Relaxed structures: MgCd4STe4

Films of MgCd4STe4 with (010) faces were cut to different thicknesses. Each has the bulk's composition, and bare surfaces. Indices refer to the conventional cell of the ordered crystal (Cm). The in-plane lattice was held at the bulk's, and all atoms relaxed.

The (010) surface of MgCd4STe4 (Cm), 4.6 Å film, relaxed in r2SCAN:
20
Lattice="13.5146 0.011 0 -2.9758 10.6778 0 0 0 15.2856" pbc="T T F"
Te 10.67 5.801 6.138
Te -1.159 10.116 6.072
Te 9.127 1.428 6.219
Te 3.364 3.723 6.235
S 4.759 7.913 6.798
Cd 11.049 3.23 7.133
Cd -0.973 7.574 7.192
Mg 3.583 1.177 7.257
Cd 6.467 9.617 7.435
Cd 5.063 5.533 7.494
Cd 13.308 0.2 7.792
Cd 1.197 4.273 7.85
Mg 8.852 6.522 8.028
Cd 7.272 2.24 8.094
Cd 2.804 8.563 8.153
S -0.51 2.569 8.488
Te 5.401 0.456 9.148
Te 0.882 6.761 9.066
Te 8.633 9.068 9.05
Te 7.086 4.783 9.213

The (010) surface of MgCd4STe4 (Cm), 4.6 Å film, relaxed in PBE:
20
Lattice="13.6473 0 0 -3.0138 10.7669 0 0 0 15.2856" pbc="T T F"
Te 10.767 5.839 6.111
Te -1.18 10.209 6.066
Te 9.209 1.433 6.215
Te 3.39 3.746 6.23
S 4.789 7.977 6.786
Cd 11.161 3.247 7.118
Cd -0.987 7.633 7.175
Mg 3.623 1.182 7.267
Cd 6.527 9.681 7.423
Cd 5.115 5.578 7.483
Cd 13.445 0.194 7.803
Cd 1.21 4.298 7.862
Mg 8.94 6.566 8.019
Cd 7.343 2.25 8.11
Cd 2.831 8.631 8.168
S -0.528 2.593 8.5
Te 0.878 6.817 9.07
Te 8.706 9.13 9.056
Te 5.45 0.456 9.174
Te 7.151 4.826 9.22

The (010) surface of MgCd4STe4 (Cm), 6.9 Å film, relaxed in r2SCAN:
30
Lattice="13.5146 0.011 0 -2.9758 10.6778 0 0 0 17.5711" pbc="T T F"
Te 9.107 1.538 6.298
Te 2.933 3.796 6.278
Te 10.578 5.767 6.327
Te -1.525 10.267 6.262
S 4.578 8.001 6.604
Mg 3.554 1.208 6.892
Cd -1.009 7.638 6.948
Cd 4.927 5.573 6.996
Cd 6.461 9.56 7.005
Cd 11.222 3.175 7.065
Cd 0.246 0.093 8.786
Te 5.417 0.485 8.786
Cd 7.831 2.048 8.786
S -0.537 2.581 8.786
Cd 1.612 4.072 8.786
Te 6.943 4.784 8.786
Mg 9.322 6.269 8.786
Te 0.954 6.872 8.786
Cd 3.339 8.435 8.786
Te 8.534 8.969 8.786
Cd 11.222 3.175 10.507
Cd 4.927 5.573 10.575
Cd -1.009 7.638 10.623
Cd 6.461 9.56 10.566
Mg 3.554 1.208 10.679
S 4.578 8.001 10.967
Te 10.578 5.767 11.245
Te 9.107 1.538 11.273
Te 2.933 3.796 11.293
Te -1.525 10.267 11.309

The (010) surface of MgCd4STe4 (Cm), 6.9 Å film, relaxed in PBE:
30
Lattice="13.6473 0 0 -3.0138 10.7669 0 0 0 17.5711" pbc="T T F"
Te -1.55 10.355 6.244
Te 9.189 1.543 6.278
Te 2.965 3.821 6.26
Te 10.67 5.811 6.301
S 4.615 8.058 6.583
Mg 3.58 1.215 6.901
Cd -1.02 7.701 6.927
Cd 11.323 3.197 7.048
Cd 4.985 5.612 6.975
Cd 6.517 9.628 6.983
Cd 0.242 0.097 8.786
Te 5.474 0.476 8.786
Cd 7.901 2.06 8.786
S -0.554 2.608 8.786
Cd 1.628 4.102 8.786
Te 7.018 4.823 8.786
Mg 9.421 6.317 8.786
Te 0.954 6.925 8.786
Cd 3.368 8.489 8.786
Te 8.605 9.033 8.786
Cd 11.323 3.197 10.523
Cd 4.985 5.612 10.597
Cd -1.02 7.701 10.644
Cd 6.517 9.628 10.589
Mg 3.58 1.215 10.67
S 4.615 8.058 10.988
Te 9.189 1.543 11.293
Te 2.965 3.821 11.311
Te 10.67 5.811 11.27
Te -1.55 10.355 11.327

The (010) surface of MgCd4STe4 (Cm), 9.1 Å film, relaxed in r2SCAN:
40
Lattice="13.5146 0.011 0 -2.9758 10.6778 0 0 0 19.8567" pbc="T T F"
Te 9.134 1.551 6.212
Te 2.953 3.767 6.207
Te -1.536 10.244 6.241
Te 10.645 5.775 6.286
S 4.557 8.007 6.635
Mg 3.465 1.21 7.057
Cd 4.847 5.58 7.098
Cd -1.023 7.664 7.112
Cd 6.379 9.622 7.128
Cd 11.136 3.206 7.232
Cd 7.671 2.12 8.538
Cd 0.09 0.12 8.64
Cd 1.497 4.089 8.589
Mg 9.232 6.358 8.585
Te 6.894 4.845 8.84
Cd 3.301 8.432 8.762
Te 5.381 0.464 8.878
S -0.603 2.604 8.906
Te 0.928 6.867 8.929
Te 8.414 9.013 8.917
Te 9.173 1.534 10.927
Te 3.145 3.669 10.94
Te 10.65 5.808 10.979
S 4.667 7.949 10.951
Te -1.351 10.178 11.017
Cd 11.546 3.098 11.094
Cd 5.36 5.464 11.216
Mg 3.963 1.013 11.272
Cd -0.575 7.453 11.319
Cd 6.767 9.433 11.267
Cd 2.891 8.539 12.625
Cd 7.222 2.331 12.745
Cd 1.109 4.277 12.729
Cd 13.092 0.247 12.759
Mg 8.734 6.554 12.8
S -0.712 2.663 13.221
Te 5.375 0.43 13.571
Te 6.709 4.91 13.615
Te 0.889 6.884 13.644
Te 8.222 9.112 13.65

The (010) surface of MgCd4STe4 (Cm), 9.1 Å film, relaxed in PBE:
40
Lattice="13.6473 0 0 -3.0138 10.7669 0 0 0 19.8567" pbc="T T F"
Te 9.213 1.556 6.191
Te 2.987 3.79 6.183
Te 10.733 5.816 6.239
Te -1.552 10.332 6.213
S 4.593 8.068 6.612
Mg 3.493 1.219 7.066
Cd 4.909 5.62 7.063
Cd -1.034 7.721 7.065
Cd 6.443 9.687 7.094
Cd 11.245 3.227 7.195
Cd 7.737 2.135 8.534
Cd 0.089 0.122 8.625
Cd 1.508 4.121 8.579
Mg 9.322 6.403 8.564
Te 6.962 4.885 8.834
Cd 3.319 8.494 8.752
Te 5.432 0.462 8.884
S -0.618 2.628 8.886
Te 0.922 6.922 8.913
Te 8.488 9.077 8.905
Te 9.253 1.539 10.944
Te 3.172 3.693 10.951
Te 10.749 5.846 10.973
S 4.698 8.012 10.97
Te -1.369 10.268 11.023
Cd 11.65 3.11 11.105
Cd 5.406 5.506 11.232
Mg 4.006 1.02 11.293
Cd -0.593 7.518 11.322
Cd 6.825 9.505 11.278
Cd 2.914 8.611 12.662
Cd 13.24 0.237 12.793
Cd 7.297 2.337 12.791
Cd 1.126 4.303 12.763
Mg 8.81 6.603 12.791
S -0.724 2.685 13.244
Te 5.417 0.433 13.617
Te 6.779 4.949 13.644
Te 0.882 6.94 13.666
Te 8.304 9.174 13.673
